Relaxed structures: Ni

A uniaxial stress strained pure Ni along [0001]. Positive strain is tensile. The atoms and the rest of the lattice relaxed, so that the only stress is the imposed one.

Ni (P63/mmc), spin-polarized, relaxed in r2SCAN-L (VASP):
{"group": "P6_3/mmc", "cell": {"a": 2.463, "c": 4.079}, "sites": [["Ni", "2c", "1/3", "2/3", 0.25]]}

Ni (P63/mmc), -1.5% uniaxial strain along [0001], spin-polarized, relaxed in PBEsol (VASP):
{"group": "P6_3/mmc", "cell": {"a": 2.457, "c": 3.954}, "sites": [["Ni", "2c", "1/3", "2/3", 0.25]]}

Ni (P63/mmc), -1.5% uniaxial strain along [0001], spin-polarized, relaxed in r2SCAN-L (VASP):
{"group": "P6_3/mmc", "cell": {"a": 2.475, "c": 4.018}, "sites": [["Ni", "2c", "1/3", "2/3", 0.25]]}

Ni (P63/mmc), +1.5% uniaxial strain along [0001], spin-polarized, relaxed in PBEsol (VASP):
{"group": "P6_3/mmc", "cell": {"a": 2.437, "c": 4.075}, "sites": [["Ni", "2c", "1/3", "2/3", 0.25]]}

Ni (P63/mmc), +1.5% uniaxial strain along [0001], spin-polarized, relaxed in r2SCAN-L (VASP):
{"group": "P6_3/mmc", "cell": {"a": 2.453, "c": 4.14}, "sites": [["Ni", "2c", "1/3", "2/3", 0.25]]}

Ni (P63/mmc), +3% uniaxial strain along [0001], spin-polarized, relaxed in PBEsol (VASP):
{"group": "P6_3/mmc", "cell": {"a": 2.428, "c": 4.135}, "sites": [["Ni", "2c", "1/3", "2/3", 0.25]]}

Ni (P63/mmc), +3% uniaxial strain along [0001], spin-polarized, relaxed in r2SCAN-L (VASP):
{"group": "P6_3/mmc", "cell": {"a": 2.448, "c": 4.201}, "sites": [["Ni", "2c", "1/3", "2/3", 0.25]]}

Ni (P63/mmc), +3% uniaxial strain along [0001], other dimensions held, spin-polarized, relaxed in PBEsol (VASP):
{"group": "P6_3/mmc", "cell": {"a": 2.446, "c": 4.135}, "sites": [["Ni", "2c", "1/3", "2/3", 0.25]]}

Ni (P63/mmc), +3% uniaxial strain along [0001], other dimensions held, spin-polarized, relaxed in r2SCAN-L (VASP):
{"group": "P6_3/mmc", "cell": {"a": 2.463, "c": 4.201}, "sites": [["Ni", "2c", "1/3", "2/3", 0.25]]}
